Relaxed structures: MgCd3S2Te2

Films of MgCd3S2Te2 with (11-20) faces were cut to different thicknesses. Each has the bulk's composition, and bare surfaces. Indices refer to the conventional cell of the ordered crystal (R3m). The in-plane lattice was held at the bulk's, and all atoms relaxed.

The (11-20) surface of MgCd3S2Te2 (R3m), 4.3 Å film, relaxed in PBEsol (VASP):
16
Lattice="14.3911 0 0 -1.3079 7.3998 0 0 0 15.1694" pbc="T T F"
Te 11.273 3.296 6.038
Te 7.195 5.382 6.063
S 0.849 1.513 6.544
S 3.364 7.323 6.552
Cd 13.764 3.391 7.202
Cd 9.713 5.271 7.2
Cd 3.165 1.721 7.337
Mg 5.626 7.251 7.318
Cd 2.511 5.421 7.833
Mg 6.28 3.551 7.852
Cd 10.367 1.571 7.969
Cd 13.11 7.091 7.967
S 4.018 3.623 8.617
S 0.195 5.212 8.625
Te 7.849 1.683 9.107
Te 10.619 6.996 9.131

The (11-20) surface of MgCd3S2Te2 (R3m), 6.5 Å film, relaxed in PBEsol (VASP):
24
Lattice="14.3911 0 0 -1.3079 7.3998 0 0 0 17.3388" pbc="T T F"
Te 11.285 3.181 6.122
Te 6.975 4.999 6.153
S 0.819 1.49 6.545
S 3.209 7.033 6.536
Cd 9.622 5.263 6.81
Mg 5.557 7.219 6.828
Cd 3.214 1.654 7.043
Cd -0.528 3.514 7.01
Cd 0.317 0.178 8.669
Te 7.869 1.581 8.669
Cd 10.66 2.16 8.669
S 3.941 3.451 8.669
Mg 6.356 3.922 8.669
S 0.194 5.265 8.669
Cd 2.715 5.736 8.669
Te 10.627 7.048 8.669
Cd 3.214 1.654 10.296
Cd -0.528 3.514 10.329
Cd 9.622 5.263 10.528
Mg 5.557 7.219 10.511
S 0.819 1.49 10.794
S 3.209 7.033 10.803
Te 11.285 3.181 11.217
Te 6.975 4.999 11.186

The (11-20) surface of MgCd3S2Te2 (R3m), 8.7 Å film, relaxed in PBEsol (VASP):
32
Lattice="14.3911 0 0 -1.3079 7.3998 0 0 0 19.5082" pbc="T T F"
Te 11.342 3.232 5.988
Te 6.989 5.021 6.029
S 0.835 1.507 6.594
S 3.17 7.033 6.564
Cd 9.605 5.187 6.87
Mg 5.516 7.132 6.937
Cd -0.573 3.466 7.185
Cd 3.197 1.622 7.259
Cd 10.552 2.003 8.349
Mg 6.328 3.85 8.449
Cd 0.278 0.066 8.557
Cd 2.67 5.65 8.584
Te 7.801 1.527 8.735
Te 10.601 6.981 8.723
S 3.938 3.42 8.819
S 0.175 5.2 8.816
S 0.829 1.5 10.692
S 3.284 7.12 10.689
Te 11.255 3.281 10.785
Te 7.147 5.227 10.773
Cd 3.324 1.95 10.925
Cd -0.376 3.766 10.951
Mg 6.982 0.15 11.06
Cd 9.898 5.703 11.159
Cd 2.543 5.322 12.249
Cd -1.227 7.165 12.323
Cd 10.259 1.488 12.638
Mg 6.17 3.432 12.571
S 3.824 3.333 12.944
S 0.181 5.207 12.914
Te 7.643 1.321 13.479
Te 10.688 6.932 13.52

The (11-20) surface of MgCd3S2Te2 (R3m), 10.8 Å film, relaxed in PBEsol (VASP):
40
Lattice="14.3911 0 0 -1.3079 7.3998 0 0 0 21.6776" pbc="T T F"
Te 11.352 3.178 5.988
Te 6.943 4.946 6.007
S 3.139 6.98 6.631
S 0.795 1.477 6.676
Cd 9.583 5.144 6.741
Mg 5.5 7.096 6.839
Cd -0.578 3.478 7.186
Cd 3.169 1.588 7.252
Cd 10.582 1.996 8.397
Mg 6.31 3.827 8.473
Te 7.814 1.514 8.584
Te 10.613 6.957 8.551
Cd 0.286 0.094 8.714
Cd 2.687 5.672 8.727
S 3.918 3.405 8.794
S 0.185 5.214 8.811
Mg 6.956 0.139 10.839
S 0.846 1.469 10.839
Cd 3.352 1.965 10.839
Te 11.277 3.243 10.839
Cd -0.353 3.759 10.839
Te 7.025 5.14 10.839
Cd 9.777 5.617 10.839
S 3.238 7.078 10.839
S 3.918 3.405 12.883
S 0.185 5.214 12.867
Cd 0.286 0.094 12.963
Cd 2.687 5.672 12.95
Te 7.814 1.514 13.094
Te 10.613 6.957 13.126
Mg 6.31 3.827 13.204
Cd 10.582 1.996 13.28
Cd 3.169 1.588 14.426
Cd -0.578 3.478 14.492
Mg 5.5 7.096 14.838
Cd 9.583 5.144 14.936
S 0.795 1.477 15.002
S 3.139 6.98 15.047
Te 11.352 3.178 15.69
Te 6.943 4.946 15.671
